Crystal record: AgNiTe2 (R-3m)

The starting structure is a calculated one from the Alexandria database (agm003167953).

Our DFT code relaxed the cell in r2SCAN, with our DFT code's soft PAW datasets, plane waves to 500 eV, Gaussian smearing of 0.1 eV. A copy was also relaxed with PBEsol (our DFT code).

Computing times, on virtual CPUs of a shared Intel Xeon server
Method | k-points | One run
r2SCAN (our DFT code) | 11×11×11 | 2.2 min on 1 CPU
PBEsol (our DFT code) | 11×11×11 | 89 s on 1 CPU
r2SCAN+rVV10 (our DFT code) | 11×11×11 | 80 s on 1 CPU
TM (VASP) | 11×11×11 | not given
HSE06 (our DFT code) | 9×9×9 | 51 s on 8 CPUs
PBEsol+DMFT (w2dynamics) | 12×12×12 | not given
One run is the wall time to compute the 4-atom cell from scratch, at fixed geometry with those k-points, plus any analysis of its bands, orbitals and charges, which differs between methods. DMFT's k-points and times are for primitive cells, which can have fewer atoms, and one run covers its bands and all the iterations of its loop.

The properties listed below are for a state with no moment on Ni. The plasma energy is the unscreened one, from the bands' slopes on the Fermi surface, which was sampled on a fine grid of its own, and not on the k-mesh. It is not the plasmon's energy, which is shifted by transitions between bands. Among metals that have been measured, Drude fits to optical data mostly come within 10% of such values for simple and noble metals. They are up to about 40% lower for transition metals and their compounds, and lower still for strongly correlated ones. The mean over directions is a root mean square. The resistivity is only the part that phonons cause in a perfect, ordered crystal, by the Boltzmann equation with harmonic phonons and no thermal expansion. In tests, half of 74 compounds measured 1.1 to 2 times r2SCAN's value, or 1.2 to 2.1 times PBEsol's, in part from their defects. A quarter measured more, carbides often several times as much, and a few about a third less than was computed. The mean over directions is the inverse of the mean conductivity, and is near a polycrystal's value.

Property | Method and value
Formation energy (eV/atom) | r2SCAN gives −0.088, PBEsol gives −0.089
Volume per atom (Å³) | r2SCAN gives 21.71, PBEsol gives 20.71
Resistivity from phonons at 300 K (mean over directions), in μΩ cm | r2SCAN gives 29.1, PBEsol gives 19.7
Drude plasma energy (mean over directions), in eV | r2SCAN gives 5.40, PBEsol gives 5.98

It has no band gap in r2SCAN, and the states at the Fermi level are mainly Te p and Ni d. It has none in HSE06 either. Dynamical mean-field theory (PBEsol+DMFT in w2dynamics; U = 8.5 eV and J = 0.93 eV on Ni d; a static U of 2 eV on Te p) describes the paramagnet at 600 K. Such results depend on U and J, and some true Mott insulators stay metals. The paramagnet is a Fermi liquid. It has a mass enhancement of 1.2 and no large unscreened d moment.

At 0 K, r2SCAN finds no imaginary vibration in a supercell of 256 atoms.

The crystal is trigonal (R-3m). Its primitive cell in POSCAR format:
AgNiTe2
1.0
3.8153 0 0
-1.9077 -3.3042 0
0 2.2028 -6.8886
Ni Ag Te
1 1 2
Direct
0.5 0 0.5
0 0 0
0.7648 0.5296 0.2944
0.2352 0.4704 0.7056